Computed properties of CaZrSiGeO7 (P1)

CaZrSiGeO7 was modelled from CaZrSi2O7 (C2) by replacing 50% of the Si by Ge in an ordered pattern.

Method
We optimised the atoms and lattice with plane-wave r2SCAN in our DFT code. We then ran the hybrid HSE06 (our DFT code) on the result. For comparison we relaxed it with PBEsol (our DFT code).

Computing times, on virtual CPUs of a shared AMD EPYC server
Method | k-points | One run
r2SCAN (our DFT code) | 5×5×6 | 2.4 min on 1 CPU
PBEsol (our DFT code) | 5×5×6 | 79 s on 1 CPU
r2SCAN+D3(BJ)-ATM (our DFT code) | 5×5×6 | 66 s on 1 CPU
HSE06 (our DFT code) | 3×3×3 | 53 s on 1 CPU
DSH (VASP) | 3×3×3 | not given
HSE06+BSE (VASP) | 4×4×5 | not given
One run is the wall time to compute the 11-atom cell from scratch, at fixed geometry with those k-points, plus any analysis of its bands, orbitals and charges, which differs between methods. One run of DSH (VASP) leaves out the run for its permittivity. The time of a method with +BSE in its name includes its semilocal bands and screening, but not the run whose gap it borrows.

Properties
Property | Method and value
Band gap (eV) | r2SCAN gives 5.29, HSE06 gives 6.43, PBEsol gives 4.51
Formation energy (eV/atom) | r2SCAN gives −3.012, PBEsol gives −2.837
Volume per atom (Å³) | r2SCAN gives 12.96, PBEsol gives 12.92
Mean static permittivity | r2SCAN gives 10.7, PBEsol gives 11.2
Bulk modulus (GPa) | PBEsol gives 136
Harmonic-mean electron mass (m_e) | r2SCAN gives 0.572, PBEsol gives 0.566

In r2SCAN the gap is nearly direct; the valence edge is mainly O p. The hybrid DSH in the program VASP disagrees on the band gap, giving 8.24 eV. Excitons were added by the Bethe-Salpeter equation (HSE06+BSE, in VASP), on PBEsol bands moved rigidly to the gap of HSE06. In tests, such excitons' binding energies lay up to 35% above those of published calculations. The ions are held still. In a polar crystal their screening weakens the real binding, at times severalfold if it is well under 1 eV. The equation's k-mesh and limited bands can put its refractive index 5% off, or 10% near the absorption edge. HSE06's gap is often 1 to 3 eV too narrow in a wide-gap crystal, and about 1 eV in a thin film, which puts the excitons too low by as much, and an index up to 15% too high. In HSE06+BSE, the lowest direct exciton's binding energy is 1.03 eV, the lowest bright exciton's energy is 5.43 eV and the mean refractive index at 589 nm is 1.92. The binding energy counts from the smallest direct gap, and that exciton is bright.

Stability
At 0 K, r2SCAN finds no imaginary vibration at the zone centre.

Structure
The crystal is triclinic (P1). Its primitive cell in extended XYZ format, in Å:
11
Lattice="3.4925 -4.3567 0.0507 3.4982 4.3614 -0.0626 -0.9767 -0.0608 4.6825" pbc="T T T"
O 2.94 -2.507 2.229
O 4.037 2.539 1.324
O 1.917 2.579 3.435
O 4.602 -0.371 1.08
O 1.629 -0.523 3.487
O 4.381 1.285 3.678
O 1.681 1.197 0.9
Ge 4.58 -1.868 1.972
Si 1.456 -1.942 2.717
Ca 6.827 0.055 0.225
Zr 2.525 0.918 4.613